Computed properties of TiCuMo (I4mm)

TiCuMo was modelled from TiWMo (I4mm; itself made from Mo by substitution) by replacing W by Cu.

How was it computed?
The geometry is from PBEsol (GPAW, 550 eV cutoff) under symmetry constraints. Values from the machine-learned potential SevenNet-l3i5 follow a separate relaxation.

Computing times, on virtual CPUs of a shared server
Method | k-points | One run
PBEsol (GPAW) | 13×13×13 | 1.7 min on 6 CPUs
r2SCAN (VASP) | 13×13×13 | not given
SevenNet-l3i5 | n/a | under 1 s on 1 CPU
One run is the wall time to compute the 3-atom cell from scratch, at fixed geometry with those k-points, plus any analysis of its bands, orbitals and charges, which differs between methods.

A machine-learned potential finds that this structure, once disturbed, distorts and gains at least 31 meV per atom. The plasma energy is the unscreened one, from the bands' slopes on the Fermi surface, which was sampled on a fine grid of its own, and not on the k-mesh. It is not the plasmon's energy, which is shifted by transitions between bands. Among metals that have been measured, Drude fits to optical data mostly come within 10% of such values for simple and noble metals. They are up to about 40% lower for transition metals and their compounds, and lower still for strongly correlated ones. The mean over directions is a root mean square. The product ρλ of resistivity and mean free path follows from the Fermi surface alone, which was sampled on a fine grid of its own, and not on the k-mesh. It assumes one mean free path λ for all electrons, and gives neither ρ nor λ by itself. The smaller it is, the less resistivity a thin film's or wire's surfaces add. As a guide to real films it is rough: among metals that have been measured, fits to resistivity against thickness match it for some, and are larger for most, at times tenfold. The mean over directions is a harmonic one.

What does the calculation predict?
Method | Formation energy (eV/atom) | Volume per atom (Å³) | Drude plasma energy (mean over directions), in eV | Resistivity times mean free path, ρλ (mean over directions), in 10⁻¹⁶ Ω m²
PBEsol | 0.140 | 14.31 | 3.96 | 10.03
SevenNet-l3i5 | −0.049 | 14.51 | n/a | n/a

It has no band gap in PBEsol, and the states at the Fermi level are mainly Mo d and Ti d. The force field EAM has no result, as it relaxes the crystal to another structure.

What is known of its stability?
At 0 K, SevenNet-l3i5 finds it unstable, with imaginary vibration in a supercell of 24 atoms (down to 48i cm⁻¹). In PBEsol it is unstable against its elements.

Where are the atoms?
The crystal is tetragonal (I4mm). Its primitive cell in POSCAR format:
TiCuMo
1.0
0 -3.2003 0
-3.2003 0 0
1.6001 -1.6001 -4.1913
Ti Mo Cu
1 1 1
Direct
0.9961 0.0039 0.0078
0.6732 0.3268 0.6535
0.3307 0.6693 0.3387